Relaxed structures: CoNi4Si10

The amount of In in CoNi4Si10 was varied, by putting it in place of one Si atom (next to 2 Co, 2 Ni and 6 Si) in cells of 30 and 15 atoms. In each cell the atoms and the lattice relaxed.

CoNi4Si10 (Immm), relaxed in r2SCAN+rVV10 (VASP):
{"group": "Immm", "cell": {"a": 3.782, "b": 5.332, "c": 18.914}, "sites": [["Co", "2c", 0, 0, 0.5], ["Ni", "4i", 0, 0, 0.1007], ["Ni", "4i", 0, 0, 0.2995], ["Si", "4g", 0, 0.2523, 0], ["Si", "8l", 0, 0.2481, 0.4014], ["Si", "8l", 0, 0.2509, 0.1995]]}

CoNi4Si10 (Immm), relaxed in PBEsol (SIESTA):
{"group": "Immm", "cell": {"a": 3.804, "b": 5.364, "c": 19.016}, "sites": [["Co", "2c", 0, 0, 0.5], ["Ni", "4i", 0, 0, 0.1005], ["Ni", "4i", 0, 0, 0.2996], ["Si", "4g", 0, 0.2527, 0], ["Si", "8l", 0, 0.2482, 0.4014], ["Si", "8l", 0, 0.2506, 0.1995]]}

In substituting for Si (next to 2 Co, 2 Ni and 6 Si) in CoNi4Si10 (Immm), 5% In, relaxed in PBE (VASP):
30
Lattice="3.8594 5.4475 0 3.8659 -5.4521 0 -1.9297 -2.7237 -9.6645" pbc="T T T"
Si 3.858 -1.354 -7.754
Si -0.037 -4.107 -7.737
Si 3.898 -4.121 -7.717
Ni 5.791 -2.727 -7.714
Si 0.009 -1.355 -7.738
Ni 1.935 -2.672 -7.561
Ni 3.863 -5.448 -5.752
Si 1.939 -4.093 -5.763
Si 5.786 -1.346 -5.827
Ni 3.869 0.012 -5.807
Si 1.933 1.355 -5.815
Si 1.939 -1.322 -5.749
Ni 1.939 -2.712 -3.858
Ni 5.792 -2.724 -3.912
Si 3.868 -1.369 -3.902
Si 3.868 1.402 -3.915
Si 3.856 -4.069 -3.837
Si 0.003 -1.368 -3.849
Ni 3.865 0.052 -2.103
Ni 3.861 -5.451 -1.951
Si 1.893 -1.383 -1.928
Si 5.828 -1.398 -1.947
Si 1.939 1.368 -1.927
Si 5.787 1.369 -1.911
Si 3.859 -4.126 0
In 3.868 -1.333 0
Si 3.864 1.364 0
Co 2.019 2.639 0
Co 5.701 2.648 0
Si 3.86 4.062 0

In substituting for Si (next to 2 Co, 2 Ni and 6 Si) in CoNi4Si10 (Immm), 5% In, relaxed in PBEsol (SIESTA):
30
Lattice="3.8282 5.4136 0 3.8306 -5.4152 0 -1.9141 -2.7068 -9.5768" pbc="T T T"
Si -0.034 -4.079 -7.666
Si 0.008 -1.348 -7.666
Si 3.822 -1.346 -7.681
Si 3.862 -4.091 -7.648
Ni 5.74 -2.707 -7.644
Ni 1.917 -2.655 -7.497
Si 5.738 -1.335 -5.772
Ni 3.836 0.013 -5.752
Si 1.915 1.347 -5.76
Ni 3.827 -5.41 -5.702
Si 1.919 -4.066 -5.713
Si 1.922 -1.312 -5.699
Ni 5.741 -2.703 -3.875
Si 3.833 -1.359 -3.864
Si 3.837 1.395 -3.878
Si 3.824 -4.042 -3.804
Ni 1.922 -2.693 -3.825
Si 0.001 -1.359 -3.816
Ni 3.831 0.052 -2.08
Ni 3.826 -5.414 -1.932
Si 1.88 -1.372 -1.911
Si 5.776 -1.384 -1.928
Si 1.922 1.359 -1.911
Si 5.736 1.36 -1.896
Si 3.826 -4.094 0
In 3.833 -1.325 0
Si 3.831 1.354 0
Co 2 2.624 0
Co 5.656 2.632 0
Si 3.827 4.036 0

In substituting for Si (next to 2 Co, 2 Ni and 6 Si) in CoNi4Si10 (Immm), 10% In, relaxed in PBE (VASP):
15
Lattice="-3.8708 0 0 0 5.5376 0 1.9354 -2.7688 -9.7378" pbc="T T T"
Si 0 -1.377 -7.774
Si 0 1.357 -7.726
Ni -1.935 2.824 -7.611
Si -1.935 -1.323 -5.81
Ni 0 0.017 -5.803
Si -1.935 1.372 -5.812
Si 0 1.445 -3.928
Ni -1.935 2.786 -3.935
Si 0 4.141 -3.926
Ni 0 0.055 -2.127
Si -1.935 1.392 -1.964
Si -1.935 4.126 -2.012
Si 0 1.352 0
Co -1.935 2.565 0
In 0 4.188 0

In substituting for Si (next to 2 Co, 2 Ni and 6 Si) in CoNi4Si10 (Immm), 10% In, relaxed in r2SCAN+rVV10 (VASP):
15
Lattice="-3.8228 0 0 0 5.4671 0 1.9114 -2.7336 -9.6139" pbc="T T T"
Si 0 -1.361 -7.677
Si 0 1.339 -7.629
Ni -1.911 2.785 -7.516
Si -1.911 -1.309 -5.738
Ni 0 0.016 -5.727
Si -1.911 1.353 -5.739
Si 0 1.425 -3.876
Ni -1.911 2.75 -3.886
Si 0 4.087 -3.875
Ni 0 0.051 -2.098
Si -1.911 4.073 -1.985
Si -1.911 1.373 -1.937
Si 0 1.339 0
Co -1.911 2.544 0
In 0 4.137 0

In substituting for Si (next to 2 Co, 2 Ni and 6 Si) in CoNi4Si10 (Immm), 10% In, relaxed in PBEsol (SIESTA):
15
Lattice="-3.8374 0 0 0 5.49 0 1.9187 -2.745 -9.6543" pbc="T T T"
Si 0 -1.368 -7.707
Si 0 1.345 -7.666
Ni -1.919 2.799 -7.55
Si -1.919 -1.314 -5.761
Ni 0 0.018 -5.756
Si -1.919 1.363 -5.763
Si 0 1.431 -3.893
Ni -1.919 2.763 -3.899
Si 0 4.108 -3.892
Ni 0 0.054 -2.104
Si -1.919 4.09 -1.988
Si -1.919 1.377 -1.947
Si 0 1.34 0
Co -1.919 2.548 0
In 0 4.15 0
